Relaxed structures: Ru4Ni

Films of Ru4Ni were cut with (001) or (110) faces. Each has the bulk's composition, and bare surfaces. Indices refer to the conventional cell of the ordered crystal (Immm). On the cubic axes of the simpler crystal in which Ni and Ru aren't told apart, (001) is of the type {110} and (110) is of the type {111}. The in-plane lattice was held at the bulk's, and all atoms relaxed.

The (110) surface of Ru4Ni (Immm), 8.6 Å film, relaxed in r2SCAN:
20
Lattice="4.5663 0 0 -2.2832 6.5768 0 0 0 19.4691" pbc="T T F"
Ni 1.587 0 6.55
Ru 3.869 1.287 6.548
Ru 1.586 5.29 6.548
Ru 1.546 2.564 6.555
Ru -0.737 4.013 6.555
Ru 0.798 1.304 8.63
Ru 3.094 2.566 8.623
Ru 0.811 4.011 8.623
Ru -1.485 5.273 8.63
Ni 3.093 0 8.666
Ni 0.132 0 10.803
Ru 2.427 1.304 10.839
Ru 0.131 2.566 10.846
Ru 2.414 4.011 10.846
Ru 0.144 5.273 10.839
Ni 1.638 0 12.919
Ru 3.923 1.287 12.921
Ru 1.679 2.564 12.914
Ru -0.604 4.013 12.914
Ru 1.639 5.29 12.921
